Relaxed structures: AlTaS4

A uniaxial stress strained AlTaS4 along [100]. Positive strain is tensile. Indices refer to the conventional cell of the ordered crystal (Cmmm). The atoms and the rest of the lattice relaxed, so that the only stress is the imposed one.

AlTaS4 (Cmmm), -2% uniaxial strain along [100], relaxed in PBEsol (GPAW):
{"group": "Cmmm", "cell": {"a": 7.85, "b": 8.447, "c": 3.463}, "sites": [["Al", "2a", 0, 0, 0], ["S", "4h", 0.1933, 0, 0.5], ["S", "4i", 0, 0.2998, 0], ["Ta", "2c", 0, 0.5, 0.5]]}

AlTaS4 (Cmmm), -1% uniaxial strain along [100], relaxed in PBEsol (GPAW):
{"group": "Cmmm", "cell": {"a": 7.93, "b": 8.452, "c": 3.45}, "sites": [["Al", "2a", 0, 0, 0], ["S", "4h", 0.194, 0, 0.5], ["S", "4i", 0, 0.2996, 0], ["Ta", "2c", 0, 0.5, 0.5]]}

AlTaS4 (Cmmm), +1% uniaxial strain along [100], relaxed in PBEsol (GPAW):
{"group": "Cmmm", "cell": {"a": 8.09, "b": 8.458, "c": 3.428}, "sites": [["Al", "2a", 0, 0, 0], ["S", "4h", 0.1949, 0, 0.5], ["S", "4i", 0, 0.2994, 0], ["Ta", "2c", 0, 0.5, 0.5]]}

AlTaS4 (Cmmm), +2% uniaxial strain along [100], relaxed in PBEsol (GPAW):
{"group": "Cmmm", "cell": {"a": 8.17, "b": 8.46, "c": 3.418}, "sites": [["Al", "2a", 0, 0, 0], ["S", "4h", 0.1953, 0, 0.5], ["S", "4i", 0, 0.2993, 0], ["Ta", "2c", 0, 0.5, 0.5]]}

AlTaS4 (Cmmm), +2% uniaxial strain along [100], other dimensions held, relaxed in PBEsol (GPAW):
{"group": "Cmmm", "cell": {"a": 8.17, "b": 8.455, "c": 3.439}, "sites": [["Al", "2a", 0, 0, 0], ["S", "4h", 0.195, 0, 0.5], ["S", "4i", 0, 0.2999, 0], ["Ta", "2c", 0, 0.5, 0.5]]}
